Relaxed structures: CsK2Br3

In CsK2Br3, a fraction x of the Br atoms was replaced by I. Every composition used one cell of 12 atoms with 6 of these sites, and the atoms and the lattice relaxed.

CsK2Br3 (I4/mmm), relaxed in PBEsol:
{"group": "I4/mmm", "cell": {"a": 4.842, "c": 20.299}, "sites": [["Br", "2b", 0, 0, 0.5], ["Br", "4e", 0, 0, 0.173], ["Cs", "2a", 0, 0, 0], ["K", "4e", 0, 0, 0.3319]]}

CsK2Br3 (I4/mmm), relaxed in r2SCAN+D4:
{"group": "I4/mmm", "cell": {"a": 4.879, "c": 20.453}, "sites": [["Br", "2b", 0, 0, 0.5], ["Br", "4e", 0, 0, 0.1734], ["Cs", "2a", 0, 0, 0], ["K", "4e", 0, 0, 0.3321]]}

CsK2Br3 (I4/mmm), relaxed in HSE06:
{"group": "I4/mmm", "cell": {"a": 4.932, "c": 20.683}, "sites": [["Br", "2b", 0, 0, 0.5], ["Br", "4e", 0, 0, 0.1731], ["Cs", "2a", 0, 0, 0], ["K", "4e", 0, 0, 0.3315]]}

CsK2Br3 (I4/mmm), relaxed in HSEsol:
{"group": "I4/mmm", "cell": {"a": 4.846, "c": 20.315}, "sites": [["Br", "2b", 0, 0, 0.5], ["Br", "4e", 0, 0, 0.173], ["Cs", "2a", 0, 0, 0], ["K", "4e", 0, 0, 0.3319]]}

Cs2K4IBr5 (Cmmm), relaxed in PBEsol:
{"group": "Cmmm", "cell": {"a": 7.0, "b": 20.426, "c": 6.999}, "sites": [["Br", "2d", 0, 0, 0.5], ["Br", "4i", 0, 0.1716, 0], ["Br", "4j", 0, 0.3262, 0.5], ["Cs", "2a", 0, 0, 0], ["Cs", "2c", 0, 0.5, 0.5], ["I", "2b", 0, 0.5, 0], ["K", "4i", 0, 0.327, 0], ["K", "4j", 0, 0.1674, 0.5]]}

Cs2K4IBr5 (Cmmm), relaxed in r2SCAN+D4:
{"group": "Cmmm", "cell": {"a": 7.055, "b": 20.601, "c": 7.055}, "sites": [["Br", "2d", 0, 0, 0.5], ["Br", "4i", 0, 0.1721, 0], ["Br", "4j", 0, 0.3257, 0.5], ["Cs", "2a", 0, 0, 0], ["Cs", "2c", 0, 0.5, 0.5], ["I", "2b", 0, 0.5, 0], ["K", "4i", 0, 0.3272, 0], ["K", "4j", 0, 0.1672, 0.5]]}

Cs2K4IBr5 (Cmmm), relaxed in HSE06:
{"group": "Cmmm", "cell": {"a": 7.133, "b": 20.809, "c": 7.133}, "sites": [["Br", "2d", 0, 0, 0.5], ["Br", "4i", 0, 0.172, 0], ["Br", "4j", 0, 0.3259, 0.5], ["Cs", "2a", 0, 0, 0], ["Cs", "2c", 0, 0.5, 0.5], ["I", "2b", 0, 0.5, 0], ["K", "4i", 0, 0.3267, 0], ["K", "4j", 0, 0.1679, 0.5]]}

CsK2I2Br (Cmmm), relaxed in PBEsol:
{"group": "Cmmm", "cell": {"a": 7.216, "b": 21.153, "c": 7.215}, "sites": [["Br", "4i", 0, 0.1713, 0], ["Cs", "2a", 0, 0, 0], ["Cs", "2c", 0, 0.5, 0.5], ["I", "2b", 0, 0.5, 0], ["I", "2d", 0, 0, 0.5], ["I", "4j", 0, 0.3261, 0.5], ["K", "4i", 0, 0.325, 0], ["K", "4j", 0, 0.1656, 0.5]]}

CsK2I2Br (Cmmm), relaxed in r2SCAN+D4:
{"group": "Cmmm", "cell": {"a": 7.281, "b": 21.346, "c": 7.28}, "sites": [["Br", "4i", 0, 0.1717, 0], ["Cs", "2a", 0, 0, 0], ["Cs", "2c", 0, 0.5, 0.5], ["I", "2b", 0, 0.5, 0], ["I", "2d", 0, 0, 0.5], ["I", "4j", 0, 0.3257, 0.5], ["K", "4i", 0, 0.3253, 0], ["K", "4j", 0, 0.1655, 0.5]]}

CsK2I2Br (Cmmm), relaxed in HSE06:
{"group": "Cmmm", "cell": {"a": 7.36, "b": 21.567, "c": 7.359}, "sites": [["Br", "4i", 0, 0.1719, 0], ["Cs", "2a", 0, 0, 0], ["Cs", "2c", 0, 0.5, 0.5], ["I", "2b", 0, 0.5, 0], ["I", "2d", 0, 0, 0.5], ["I", "4j", 0, 0.326, 0.5], ["K", "4i", 0, 0.3245, 0], ["K", "4j", 0, 0.166, 0.5]]}

CsK2I2Br (Cmmm), relaxed in HSEsol:
{"group": "Cmmm", "cell": {"a": 7.229, "b": 21.182, "c": 7.228}, "sites": [["Br", "4i", 0, 0.1714, 0], ["Cs", "2a", 0, 0, 0], ["Cs", "2c", 0, 0.5, 0.5], ["I", "2b", 0, 0.5, 0], ["I", "2d", 0, 0, 0.5], ["I", "4j", 0, 0.326, 0.5], ["K", "4i", 0, 0.3249, 0], ["K", "4j", 0, 0.1656, 0.5]]}

Cs2K4I5Br (Amm2), relaxed in PBEsol:
{"group": "Amm2", "cell": {"a": 7.252, "b": 7.251, "c": 21.388}, "sites": [["Br", "2a", 0, 0, 0.173], ["Cs", "2a", 0, 0, 0.008], ["Cs", "2b", 0.5, 0, 0.4982], ["I", "2a", 0, 0, 0.4987], ["I", "2a", 0, 0, 0.83], ["I", "2b", 0.5, 0, 0.0006], ["I", "2b", 0.5, 0, 0.3256], ["I", "2b", 0.5, 0, 0.6722], ["K", "2a", 0, 0, 0.3251], ["K", "2a", 0, 0, 0.6682], ["K", "2b", 0.5, 0, 0.1665], ["K", "2b", 0.5, 0, 0.8337]]}

Cs2K4I5Br (Amm2), relaxed in r2SCAN+D4:
{"group": "Amm2", "cell": {"a": 7.32, "b": 7.319, "c": 21.589}, "sites": [["Br", "2a", 0, 0, 0.1737], ["Cs", "2a", 0, 0, 0.0083], ["Cs", "2b", 0.5, 0, 0.498], ["I", "2a", 0, 0, 0.4987], ["I", "2a", 0, 0, 0.8297], ["I", "2b", 0.5, 0, 0.0005], ["I", "2b", 0.5, 0, 0.3251], ["I", "2b", 0.5, 0, 0.6724], ["K", "2a", 0, 0, 0.3256], ["K", "2a", 0, 0, 0.6682], ["K", "2b", 0.5, 0, 0.1663], ["K", "2b", 0.5, 0, 0.8337]]}

Cs2K4I5Br (Amm2), relaxed in HSE06:
{"group": "Amm2", "cell": {"a": 7.4, "b": 7.4, "c": 21.824}, "sites": [["Br", "2a", 0, 0, 0.1731], ["Cs", "2a", 0, 0, 0.0077], ["Cs", "2b", 0.5, 0, 0.4982], ["I", "2a", 0, 0, 0.5001], ["I", "2a", 0, 0, 0.8294], ["I", "2b", 0.5, 0, 0.0009], ["I", "2b", 0.5, 0, 0.3254], ["I", "2b", 0.5, 0, 0.6723], ["K", "2a", 0, 0, 0.3242], ["K", "2a", 0, 0, 0.6686], ["K", "2b", 0.5, 0, 0.1669], ["K", "2b", 0.5, 0, 0.8333]]}

CsK2I3 (I4/mmm), relaxed in r2SCAN:
{"group": "I4/mmm", "cell": {"a": 5.234, "c": 21.966}, "sites": [["Cs", "2a", 0, 0, 0], ["I", "2b", 0, 0, 0.5], ["I", "4e", 0, 0, 0.1728], ["K", "4e", 0, 0, 0.3325]]}

CsK2I3 (I4/mmm), relaxed in PBEsol:
{"group": "I4/mmm", "cell": {"a": 5.156, "c": 21.642}, "sites": [["Cs", "2a", 0, 0, 0], ["I", "2b", 0, 0, 0.5], ["I", "4e", 0, 0, 0.1725], ["K", "4e", 0, 0, 0.3325]]}

CsK2I3 (I4/mmm), relaxed in r2SCAN+D4:
{"group": "I4/mmm", "cell": {"a": 5.205, "c": 21.847}, "sites": [["Cs", "2a", 0, 0, 0], ["I", "2b", 0, 0, 0.5], ["I", "4e", 0, 0, 0.1729], ["K", "4e", 0, 0, 0.3327]]}

CsK2I3 (I4/mmm), relaxed in HSE06:
{"group": "I4/mmm", "cell": {"a": 5.262, "c": 22.088}, "sites": [["Cs", "2a", 0, 0, 0], ["I", "2b", 0, 0, 0.5], ["I", "4e", 0, 0, 0.1726], ["K", "4e", 0, 0, 0.332]]}

CsK2I3 (I4/mmm), relaxed in HSEsol:
{"group": "I4/mmm", "cell": {"a": 5.166, "c": 21.68}, "sites": [["Cs", "2a", 0, 0, 0], ["I", "2b", 0, 0, 0.5], ["I", "4e", 0, 0, 0.1725], ["K", "4e", 0, 0, 0.3325]]}
